Relaxed structures: TiMo

Films of TiMo with (010) faces were cut to different thicknesses. Each has the bulk's composition, and bare surfaces. Indices refer to the conventional cell of the ordered crystal (Cmmm). On the cubic axes of the simpler crystal in which Ti and Mo aren't told apart, (010) is of the type {110}. The in-plane lattice was held at the bulk's, and all atoms relaxed.

The (010) surface of TiMo (Cmmm), 4.6 Å film, relaxed in LDA (Quantum ESPRESSO):
4
Lattice="3.1019 0 0 0 4.2019 0 0 0 15.3011" pbc="T T F"
Mo 1.551 0 6.615
Ti 0 2.101 6.553
Mo 0 0 8.686
Ti 1.551 2.101 8.748

The (010) surface of TiMo (Cmmm), 9.2 Å film, relaxed in LDA (Quantum ESPRESSO):
8
Lattice="3.1019 0 0 0 4.2019 0 0 0 19.9032" pbc="T T F"
Ti 0 2.101 6.519
Mo 1.551 0 6.672
Mo 0 0 8.848
Ti 1.551 2.101 8.767
Mo 1.551 0 11.056
Ti 0 2.101 11.137
Mo 0 0 13.231
Ti 1.551 2.101 13.384

The (010) surface of TiMo (Cmmm), 13.8 Å film, relaxed in LDA (Quantum ESPRESSO):
12
Lattice="3.1019 0 0 0 4.2019 0 0 0 24.5054" pbc="T T F"
Ti 0 2.101 6.516
Mo 1.551 0 6.665
Mo 0 0 8.843
Ti 1.551 2.101 8.759
Mo 1.551 0 11.104
Ti 0 2.101 11.09
Mo 0 0 13.401
Ti 1.551 2.101 13.416
Mo 1.551 0 15.662
Ti 0 2.101 15.747
Mo 0 0 17.84
Ti 1.551 2.101 17.989

The (010) surface of TiMo (Cmmm), 18.4 Å film, relaxed in LDA (Quantum ESPRESSO):
16
Lattice="3.1019 0 0 0 4.2019 0 0 0 29.1076" pbc="T T F"
Ti 0 2.101 6.52
Mo 1.551 0 6.661
Mo 0 0 8.845
Ti 1.551 2.101 8.762
Mo 1.551 0 11.095
Ti 0 2.101 11.092
Mo 0 0 13.398
Ti 1.551 2.101 13.402
Mo 1.551 0 15.709
Ti 0 2.101 15.706
Mo 0 0 18.012
Ti 1.551 2.101 18.016
Mo 1.551 0 20.262
Ti 0 2.101 20.346
Mo 0 0 22.446
Ti 1.551 2.101 22.587
